Relaxed structures: SrCF

In SrCF, every C atom was replaced by Si or Ge. Each began in the structure of SrCF, and the atoms and the lattice relaxed within its symmetry.

SrCF (C2/m), relaxed in SOGGA11 (VASP):
{"group": "C2/m", "cell": {"a": 7.59, "b": 4.286, "c": 7.639, "beta": 94.86}, "sites": [["C", "4i", 0.0416, 0.5, 0.933], ["F", "4i", 0.1804, 0, 0.6195], ["Sr", "4i", 0.161, 0, 0.2585]]}

SrSiF (R-3m), relaxed in LDA (GPAW):
{"group": "R-3m", "cell": {"a": 3.937, "c": 25.492}, "sites": [["F", "6c", 0, 0, 0.1976], ["Si", "6c", 0, 0, 0.3502], ["Sr", "6c", 0, 0, 0.101]]}

SrSiF (R-3m), relaxed in SOGGA11 (VASP) (doubtful: it relaxed to a cell whose proportions differ from the given one's by over 8%):
{"group": "R-3m", "cell": {"a": 4.045, "c": 29.569}, "sites": [["F", "6c", 0, 0, 0.2078], ["Si", "6c", 0, 0, 0.3482], ["Sr", "6c", 0, 0, 0.0919]]}

SrGeF (R-3m), relaxed in SOGGA11 (VASP) (doubtful: it relaxed to a cell whose proportions differ from the given one's by over 8%):
{"group": "R-3m", "cell": {"a": 4.146, "c": 28.845}, "sites": [["F", "6c", 0, 0, 0.2057], ["Ge", "6c", 0, 0, 0.3508], ["Sr", "6c", 0, 0, 0.0944]]}
